Relaxed structures from a DFT study of interstitial Zn in AlAs (F-43m)

They can include metastable forms, forms that only their symmetry keeps from distorting, and reference structures, such as a clean host or a free molecule. Many lattices were held, and may come from another functional.

A supercell with the defect (32 Al, 32 As and 1 Zn atoms, charge +2), relaxed in r2SCAN:
65
Lattice="0 11.3537 0 -11.3537 0 0 0 0 11.3537" pbc="T T T"
Al -5.677 0 0.002
Al -8.506 2.848 0.009
Al -5.677 5.677 0.009
Al 0 5.677 0.002
Al -2.847 8.506 0.009
Al 0 0 0.101
Al -2.903 2.903 0.064
Al -8.452 8.452 0.063
As -9.919 1.435 1.433
As -4.265 1.409 1.426
As -7.094 4.26 1.423
As -1.41 4.263 1.426
As -9.945 7.089 1.426
As -4.261 7.093 1.422
As -7.091 9.944 1.426
As -1.436 9.917 1.433
Al -8.513 0 2.838
Al -2.84 0 2.838
Al -5.677 2.847 2.838
Al 0 2.841 2.838
Al -8.506 5.677 2.838
Al -2.847 5.677 2.838
Al -5.677 8.507 2.838
Al 0 8.513 2.838
As -1.436 1.435 4.245
As -9.919 9.917 4.245
As -7.09 1.409 4.252
As -9.945 4.264 4.252
As -4.261 4.26 4.256
As -7.094 7.093 4.256
As -1.41 7.089 4.252
As -4.265 9.944 4.252
Al 0 0.001 5.576
Al -8.451 2.903 5.612
Al -2.902 8.451 5.613
Al -5.677 0 5.675
Al -2.847 2.848 5.667
Al -5.677 5.677 5.668
Al 0 5.677 5.675
Al -8.506 8.507 5.668
As -9.917 1.437 7.078
As -4.271 1.435 7.08
As -7.091 4.263 7.106
As -1.436 4.27 7.08
As -9.919 7.082 7.08
As -4.265 7.089 7.107
As -7.084 9.917 7.08
As -1.439 9.915 7.078
Al -8.414 0.001 8.515
Al -2.94 0 8.515
Al -5.677 2.841 8.515
Al 0 2.939 8.515
Al -8.513 5.677 8.515
Al -2.84 5.677 8.515
Al 0 8.414 8.515
Al -5.677 8.513 8.515
Zn -0.002 11.352 8.515
As -4.265 4.263 9.925
As -7.091 7.089 9.925
As -7.084 1.435 9.952
As -1.439 1.437 9.954
As -9.919 4.27 9.952
As -1.436 7.082 9.952
As -9.917 9.915 9.953
As -4.272 9.917 9.952

A supercell with the defect (108 Al, 108 As and 1 Zn atoms, charge +2), relaxed in r2SCAN:
217
Lattice="0 17.0306 0 -17.0306 0 0 0 0 17.0306" pbc="T T T"
Al -5.7 0.001 0.007
Al -8.517 2.843 0.005
Al -14.18 2.851 0.012
Al -11.349 5.682 0.003
Al -5.686 5.686 0.007
Al -0.002 5.699 0.006
Al -14.188 8.514 0.005
Al -8.515 8.515 0.003
Al -2.843 8.516 0.005
Al -11.345 11.344 0.007
Al -5.682 11.348 0.003
Al 0.001 11.33 0.007
Al -8.515 14.187 0.005
Al -2.852 14.179 0.013
Al -11.332 17.029 0.006
Al -0.001 -0.001 0.111
Al -2.91 2.909 0.072
Al -14.122 14.12 0.072
As -15.594 1.437 1.441
As -9.931 1.422 1.425
As -4.267 1.406 1.429
As -12.767 4.264 1.425
As -7.097 4.259 1.421
As -1.407 4.266 1.428
As -15.609 7.1 1.425
As -9.934 7.097 1.421
As -4.26 7.096 1.421
As -12.772 9.933 1.421
As -7.098 9.933 1.422
As -1.423 9.93 1.425
As -15.625 12.764 1.429
As -9.934 12.771 1.421
As -4.265 12.766 1.426
As -12.765 15.623 1.428
As -7.101 15.607 1.425
As -1.438 15.592 1.442
Al -8.516 0 2.843
Al -11.349 2.841 2.843
Al -5.686 2.846 2.848
Al -14.189 5.682 2.843
Al -8.516 5.68 2.841
Al -2.846 5.686 2.848
Al -11.35 8.515 2.841
Al -5.68 8.515 2.842
Al 0 8.515 2.843
Al -14.185 11.344 2.848
Al -2.842 11.348 2.844
Al -8.515 11.35 2.842
Al -11.345 14.185 2.848
Al -5.682 14.189 2.844
Al -2.845 0.001 2.862
Al -0.002 2.845 2.861
Al 0.001 14.185 2.862
Al -14.186 17.029 2.861
As -12.768 1.422 4.261
As -7.098 1.418 4.259
As -1.421 1.42 4.264
As -15.608 4.263 4.261
As -9.933 4.259 4.259
As -4.259 4.259 4.259
As -12.771 7.097 4.259
As -7.097 7.096 4.259
As -1.419 7.097 4.259
As -15.613 9.933 4.259
As -9.934 9.934 4.259
As -4.26 9.932 4.26
As -12.772 12.771 4.259
As -7.098 12.77 4.26
As -1.423 12.767 4.263
As -15.61 15.61 4.264
As -9.933 15.611 4.26
As -4.264 15.607 4.263
Al -11.349 0 5.676
Al -5.682 0 5.677
Al 0 0 5.677
Al -14.187 2.844 5.675
Al -8.515 2.843 5.676
Al -2.843 2.843 5.678
Al -11.35 5.681 5.675
Al -5.68 5.68 5.677
Al 0 5.682 5.676
Al -14.188 8.516 5.676
Al -8.515 8.516 5.677
Al -2.842 8.515 5.677
Al 0 11.349 5.677
Al -11.35 11.351 5.677
Al -5.68 11.35 5.677
Al -14.188 14.188 5.678
Al -8.516 14.189 5.677
Al -2.843 14.187 5.676
As -15.61 1.421 7.089
As -9.932 1.419 7.094
As -4.263 1.422 7.092
As -12.771 4.26 7.094
As -7.097 4.259 7.095
As -1.423 4.263 7.092
As -15.612 7.098 7.094
As -9.934 7.097 7.095
As -4.26 7.097 7.095
As -12.771 9.934 7.095
As -7.097 9.934 7.096
As -1.419 9.933 7.095
As -15.609 12.767 7.092
As -9.934 12.771 7.095
As -4.26 12.771 7.096
As -12.767 15.608 7.092
As -7.098 15.611 7.095
As -1.421 15.61 7.09
Al -14.185 0.003 8.492
Al -8.515 0 8.51
Al -17.028 2.846 8.492
Al -11.343 2.847 8.505
Al -5.681 2.842 8.511
Al -14.183 5.688 8.505
Al -8.514 5.681 8.511
Al -2.841 5.682 8.511
Al -11.35 8.517 8.511
Al -5.68 8.515 8.512
Al 0 8.516 8.51
Al -14.189 11.349 8.511
Al -2.846 11.344 8.506
Al -8.516 11.351 8.512
Al -11.349 14.19 8.511
Al -5.686 14.185 8.506
Al -0.002 14.186 8.493
Al -2.845 17.029 8.493
As -12.763 1.408 9.925
As -7.1 1.422 9.929
As -1.437 1.438 9.913
As -15.623 4.268 9.925
As -9.933 4.26 9.933
As -4.264 4.264 9.929
As -12.771 7.098 9.933
As -7.097 7.097 9.933
As -1.423 7.1 9.929
As -15.608 9.931 9.929
As -9.933 9.934 9.933
As -4.259 9.933 9.934
As -12.767 12.767 9.929
As -7.098 12.771 9.934
As -1.407 12.764 9.926
As -15.593 15.594 9.913
As -9.93 15.608 9.929
As -4.266 15.623 9.926
Al 0 0 11.244
Al -11.331 0.003 11.347
Al -8.513 2.844 11.349
Al -14.119 2.912 11.281
Al -2.851 2.851 11.341
Al -17.028 5.7 11.347
Al -11.343 5.688 11.345
Al -14.187 8.517 11.349
Al -8.515 8.516 11.35
Al -2.843 8.514 11.349
Al -5.686 11.344 11.346
Al -0.002 11.331 11.347
Al -2.91 14.121 11.283
Al -14.18 14.18 11.341
Al -8.517 14.188 11.349
Al -5.699 17.029 11.347
Al -5.681 5.682 11.351
Al -11.349 11.349 11.351
As -15.591 1.44 12.752
As -9.928 1.421 12.771
As -4.279 1.437 12.755
As -12.763 4.267 12.784
As -7.1 4.263 12.77
As -1.437 4.279 12.754
As -15.61 7.103 12.771
As -9.932 7.098 12.774
As -4.263 7.1 12.77
As -12.767 9.931 12.77
As -7.098 9.933 12.774
As -1.421 9.928 12.772
As -15.594 12.751 12.755
As -9.931 12.767 12.77
As -4.267 12.764 12.786
As -12.751 15.594 12.754
As -7.103 15.61 12.772
As -1.439 15.592 12.755
Al -14.083 0 14.192
Al -8.515 0 14.192
Al -2.949 -0.001 14.193
Zn 0.001 0.001 14.192
Al -11.331 2.845 14.189
Al -5.699 2.845 14.194
Al 0 2.948 14.192
Al -14.185 5.7 14.189
Al -8.515 5.682 14.192
Al -2.845 5.699 14.194
Al -11.349 8.516 14.192
Al -5.682 8.515 14.192
Al 0 8.515 14.192
Al -14.186 11.331 14.194
Al -8.516 11.349 14.192
Al -2.845 11.331 14.191
Al -0.001 14.082 14.193
Al -11.331 14.186 14.194
Al -5.7 14.185 14.191
As -12.751 1.438 15.629
As -7.103 1.42 15.613
As -1.439 1.437 15.631
As -15.593 4.279 15.629
As -9.93 4.263 15.615
As -4.266 4.266 15.599
As -12.768 7.1 15.615
As -7.098 7.097 15.611
As -1.421 7.102 15.613
As -15.61 9.928 15.613
As -9.933 9.933 15.611
As -4.264 9.93 15.616
As -12.765 12.764 15.599
As -7.101 12.767 15.616
As -1.438 12.75 15.631
As -15.593 15.592 15.631
As -9.928 15.61 15.613
As -4.28 15.592 15.631

A supercell with the defect (32 Al, 32 As and 1 Zn atoms, charge +2), relaxed in HSE06 with r2SCAN's correction to the forces for the k-mesh:
65
Lattice="0 11.3524 0 -11.3524 0 0 0 0 11.3524" pbc="T T T"
Al -5.676 0 0.001
Al -8.505 2.848 0.009
Al -5.676 5.677 0.009
Al 0 5.677 0.001
Al -2.847 8.506 0.008
Al 0 0.001 0.101
Al -2.905 2.905 0.067
Al -8.448 8.448 0.066
As -9.917 1.435 1.433
As -4.265 1.408 1.427
As -7.093 4.259 1.423
As -1.409 4.264 1.427
As -9.944 7.088 1.427
As -4.26 7.093 1.422
As -7.089 9.943 1.427
As -1.436 9.916 1.433
Al -8.512 0 2.838
Al -2.839 0 2.838
Al -5.676 2.847 2.838
Al 0 2.84 2.838
Al -8.506 5.676 2.838
Al -2.847 5.677 2.838
Al -5.676 8.506 2.838
Al 0 8.513 2.838
As -1.437 1.435 4.244
As -9.917 9.916 4.244
As -7.089 1.408 4.251
As -9.944 4.263 4.251
As -4.261 4.259 4.255
As -7.093 7.092 4.255
As -1.409 7.087 4.251
As -4.265 9.943 4.251
Al 0 0.001 5.574
Al -8.448 2.904 5.61
Al -2.905 8.448 5.609
Al -5.676 0 5.674
Al -2.847 2.848 5.666
Al -5.677 5.676 5.667
Al 0 5.676 5.674
Al -8.505 8.506 5.667
As -9.914 1.439 7.075
As -4.271 1.436 7.079
As -7.089 4.263 7.106
As -1.437 4.27 7.079
As -9.917 7.081 7.079
As -4.265 7.087 7.106
As -7.083 9.916 7.079
As -1.442 9.911 7.074
Al -8.413 0 8.514
Al -2.94 0.001 8.514
Al -5.676 2.84 8.514
Al 0 2.94 8.514
Al -8.512 5.676 8.514
Al -2.84 5.677 8.514
Al 0 8.413 8.513
Al -5.676 8.513 8.514
Zn -0.003 11.35 8.517
As -4.265 4.264 9.923
As -7.089 7.087 9.924
As -7.083 1.435 9.951
As -1.442 1.441 9.956
As -9.917 4.27 9.951
As -1.436 7.081 9.95
As -9.912 9.911 9.955
As -4.271 9.916 9.951

A supercell with the defect (32 Al, 32 As and 1 Zn atoms, charge +2), relaxed in PBEsol with r2SCAN's correction to the forces for the k-mesh:
65
Lattice="0 11.3638 0 -11.3638 0 0 0 0 11.3638" pbc="T T T"
Al -8.513 2.851 0.009
Al -5.682 5.682 0.008
Al -2.85 8.513 0.01
Al 0 0 0.093
Al -2.91 2.908 0.069
Al -8.457 8.455 0.068
As -9.927 1.437 1.432
As -4.27 1.405 1.429
As -7.1 4.264 1.424
As -1.409 4.268 1.428
As -9.958 7.094 1.429
As -4.266 7.099 1.425
As -1.438 9.925 1.433
As -7.096 9.955 1.428
Al -8.524 0 2.84
Al -2.839 0 2.841
Al -5.681 2.85 2.84
Al 0 2.84 2.84
Al -8.514 5.683 2.84
Al -2.849 5.682 2.841
Al -5.682 8.515 2.841
Al 0 8.524 2.842
As -7.095 1.407 4.254
As -1.437 1.437 4.25
As -9.957 4.269 4.254
As -4.265 4.264 4.259
As -7.1 7.1 4.259
As -1.409 7.094 4.255
As -9.927 9.926 4.25
As -4.269 9.955 4.255
Al 0.001 0.001 5.588
Al -8.454 2.91 5.613
Al -2.91 8.454 5.615
Al -5.681 0 5.683
Al -2.85 2.851 5.672
Al -5.682 5.683 5.673
Al 0.001 5.683 5.683
Al -8.513 8.514 5.672
As -9.922 1.442 7.081
As -4.273 1.437 7.086
As -7.095 4.269 7.116
As -1.437 4.272 7.086
As -9.927 7.091 7.086
As -4.27 7.093 7.117
As -7.091 9.926 7.086
As -1.443 9.921 7.081
Al -8.429 0.001 8.522
Al -2.934 0 8.523
Zn -0.002 -0.001 8.523
Al -5.681 2.84 8.522
Al 0 2.934 8.523
Al -8.524 5.683 8.522
Al -2.839 5.681 8.523
Al 0 8.43 8.522
Al -5.682 8.524 8.523
As -4.27 4.268 9.932
As -7.096 7.094 9.932
As -7.091 1.437 9.96
As -1.443 1.442 9.966
As -9.927 4.273 9.961
As -1.438 7.09 9.961
As -9.923 9.921 9.965
As -4.274 9.925 9.961
Al -5.682 0 11.362
Al 0 5.681 11.362
